Relaxed structures: NaMg2AlSeS3

In NaMg2AlSeS3, a fraction x of the Mg atoms was replaced by Zn. Every composition used one cell of 8 atoms with 2 of these sites, and the atoms and the lattice relaxed.

NaMg2AlSeS3 (Cm), relaxed in LDA (VASP):
{"group": "Cm", "cell": {"a": 8.48, "b": 8.57, "c": 6.48, "beta": 129.84}, "sites": [["Al", "2a", 0.4912, 0, 0.9957], ["Mg", "4b", 0.0043, 0.257, 0.5089], ["Na", "2a", 0.0012, 0, 0.9788], ["S", "2a", 0.407, 0, 0.2601], ["S", "4b", 0.37, 0.2182, 0.7467], ["Se", "2a", 0.3519, 0.5, 0.2544]]}

NaMg2AlSeS3 (Cm), relaxed in SCAN+rVV10 (VASP):
{"group": "Cm", "cell": {"a": 8.496, "b": 8.578, "c": 6.554, "beta": 129.34}, "sites": [["Al", "2a", 0.4908, 0, 0.9949], ["Mg", "4b", 0.0039, 0.2569, 0.5082], ["Na", "2a", 0.0031, 0, 0.9818], ["S", "2a", 0.4084, 0, 0.2596], ["S", "4b", 0.37, 0.2172, 0.747], ["Se", "2a", 0.35, 0.5, 0.2533]]}

NaMg2AlSeS3 (Cm), relaxed in optB88-vdW (SIESTA):
{"group": "Cm", "cell": {"a": 8.513, "b": 8.593, "c": 6.714, "beta": 128.38}, "sites": [["Al", "2a", 0.4914, 0, 0.996], ["Mg", "4b", 0.0035, 0.2564, 0.5078], ["Na", "2a", 0.0029, 0, 0.9822], ["S", "2a", 0.405, 0, 0.2576], ["S", "4b", 0.371, 0.2194, 0.749], ["Se", "2a", 0.3515, 0.5, 0.2506]]}

NaZn2AlSeS3 (Cm), relaxed in LDA (VASP):
{"group": "Cm", "cell": {"a": 7.94, "b": 8.097, "c": 6.471, "beta": 126.43}, "sites": [["Al", "2a", 0.4933, 0, 0.999], ["Na", "2a", 0.0069, 0, 0.9724], ["S", "2a", 0.4119, 0, 0.2768], ["S", "4b", 0.362, 0.221, 0.7386], ["Se", "2a", 0.3634, 0.5, 0.2596], ["Zn", "4b", 0.0002, 0.2556, 0.5075]]}

NaZn2AlSeS3 (Cm), relaxed in r2SCAN (GPAW):
{"group": "Cm", "cell": {"a": 8.086, "b": 8.232, "c": 6.55, "beta": 126.85}, "sites": [["Al", "2a", 0.4926, 0, 0.9981], ["Na", "2a", 0.0047, 0, 0.9744], ["S", "2a", 0.4126, 0, 0.2742], ["S", "4b", 0.3637, 0.2191, 0.7389], ["Se", "2a", 0.3602, 0.5, 0.2608], ["Zn", "4b", 0.0013, 0.2561, 0.5073]]}

NaZn2AlSeS3 (Cm), relaxed in SCAN+rVV10 (VASP):
{"group": "Cm", "cell": {"a": 8.04, "b": 8.219, "c": 6.495, "beta": 126.9}, "sites": [["Al", "2a", 0.4926, 0, 0.9991], ["Na", "2a", 0.0024, 0, 0.97], ["S", "2a", 0.4106, 0, 0.274], ["S", "4b", 0.3646, 0.2193, 0.7408], ["Se", "2a", 0.3609, 0.5, 0.2607], ["Zn", "4b", 0.0022, 0.2561, 0.5073]]}

NaZn2AlSeS3 (Cm), relaxed in HSE06 (VASP):
{"group": "Cm", "cell": {"a": 8.144, "b": 8.262, "c": 6.582, "beta": 127.03}, "sites": [["Al", "2a", 0.4919, 0, 0.9972], ["Na", "2a", 0.0048, 0, 0.9776], ["S", "2a", 0.4118, 0, 0.2706], ["S", "4b", 0.3652, 0.2186, 0.7405], ["Se", "2a", 0.3575, 0.5, 0.2594], ["Zn", "4b", 0.0018, 0.2561, 0.5071]]}

NaZn2AlSeS3 (Cm), relaxed in optB88-vdW (SIESTA):
{"group": "Cm", "cell": {"a": 8.161, "b": 8.318, "c": 6.584, "beta": 127.09}, "sites": [["Al", "2a", 0.4932, 0, 0.9982], ["Na", "2a", 0.0044, 0, 0.9739], ["S", "2a", 0.4086, 0, 0.2718], ["S", "4b", 0.3646, 0.2218, 0.7412], ["Se", "2a", 0.3624, 0.5, 0.2584], ["Zn", "4b", 0.0011, 0.2567, 0.5077]]}
